Computed properties of HfTiMo2Si8 (Pm)

The starting structure is that of TiSi2 (Cmcm), with 1/2 of the Ti replaced by Mo and 1/4 of the Ti replaced by Hf in one ordered arrangement.

r2SCAN: meta-GGA DFT (our DFT code), gave the structure
PBEsol: plane-wave DFT (our DFT code), relaxed for itself
SevenNet-l3i5: machine-learned potential, relaxed for itself

Computing times, on virtual CPUs of a shared Intel Xeon (Granite Rapids) server
Method | k-points | One run
r2SCAN (our DFT code) | 5×9×5 | 3.6 min on 2 CPUs
r2SCAN (VASP) | 5×9×5 | not given
PBEsol (our DFT code) | 5×9×5 | 4.1 min on 1 CPU
SevenNet-l3i5 | n/a | 1.2 s on 1 CPU
One run is the wall time to compute the 12-atom cell from scratch, at fixed geometry with those k-points, plus any analysis of its bands, orbitals and charges, which differs between methods.

A machine-learned potential finds that this structure, once disturbed, distorts and gains at least 10 meV per atom. The density of states is a broadened average over interpolated bands, and can be 20% or more from the value at the Fermi level itself. The k-mesh alone can make changes of about 3% in the density of states, so its trend here is hardly resolved.

Monoclinic, Pm (No. 6), with a = 7.078 Å, b = 3.529 Å, c = 7.282 Å, β = 103.6°
Si 1a (0.718, 0, 0.879), 1b (0.796, 1/2, 0.106), 1a (0.878, 0, 0.508), 1b (0.628, 1/2, 0.507), 1a (0.216, 0, 0.879), 1b (0.263, 1/2, 0.107), 1a (0.375, 0, 0.504), 1b (0.125, 1/2, 0.506)
Ti 1b (0.947, 1/2, 0.787)
Mo 1a (0.066, 0, 0.242), 1b (0.435, 1/2, 0.768)
Hf 1a (0.554, 0, 0.207)

Property | Method and value
Formation energy (eV/atom) | r2SCAN gives −0.317, PBEsol gives −0.435, SevenNet-l3i5 gives −0.488
Volume per atom (Å³) | r2SCAN gives 14.73, PBEsol gives 14.47, SevenNet-l3i5 gives 14.59
Bulk modulus (GPa) | SevenNet-l3i5 gives 181
Density of states within 0.4 eV of E_F (states/eV per atom) | r2SCAN gives 0.37, PBEsol gives 0.41

It has no band gap in r2SCAN.

At 0 K, SevenNet-l3i5 finds it unstable, with imaginary vibration in a supercell of 48 atoms (down to 75i cm⁻¹).